Trigonal Ga2PI from first principles

The starting structure is that of GaSe (P6_3mc), with Se replaced by equal parts of P and I in one ordered arrangement.

rVV10: plane-wave DFT, gave the structure

Computing times, on virtual CPUs of a shared Intel Xeon (Granite Rapids) server
Method | k-points | One run
rVV10 | 9×9×1 | 3.2 min on 1 CPU
r2SCAN | 9×9×1 | 2.1 min on 1 CPU
One run is the wall time to compute the 16-atom cell from scratch, at fixed geometry with those k-points, plus any analysis of its bands, orbitals and charges, which differs between methods.

A machine-learned potential finds that this structure, once disturbed, distorts and gains at least 58 meV per atom. Spin-orbit coupling is left out of the properties listed below, though the crystal holds I. The formation energy's elemental references include the I2 molecule and orthorhombic P. The geometry comes from the rVV10 functional, which tends to make lattice constants too large, by up to about 3%.

Property | rVV10
Band gap (eV) | 0.38
Formation energy (eV/atom) | −0.266
Volume per atom (Å³) | 30.78

In rVV10 the gap is indirect; the valence edge is mainly I p and Ga s; the conduction edge is mainly Ga p.

data_Ga2PI
_symmetry_space_group_name_H-M 'P3m1'
_symmetry_Int_Tables_number 156
_cell_length_a 3.967
_cell_length_b 3.967
_cell_length_c 36.134
_cell_angle_alpha 90
_cell_angle_beta 90
_cell_angle_gamma 120
loop_
_atom_site_label
_atom_site_fract_x
_atom_site_fract_y
_atom_site_fract_z
P1 0 0 0.6851
P2 0.6667 0.3333 0.9245
P3 0.6667 0.3333 0.0535
P4 0.3333 0.6667 0.45
Ga1 0.3333 0.6667 0.2027
Ga2 0 0 0.5426
Ga3 0.6667 0.3333 0.7004
Ga4 0 0 0.0417
Ga5 0.3333 0.6667 0.3044
Ga6 0.6667 0.3333 0.7778
Ga7 0 0 0.9374
Ga8 0 0 0.4653
I1 0 0 0.3565
I2 0 0 0.1501
I3 0.3333 0.6667 0.594
I4 0 0 0.8291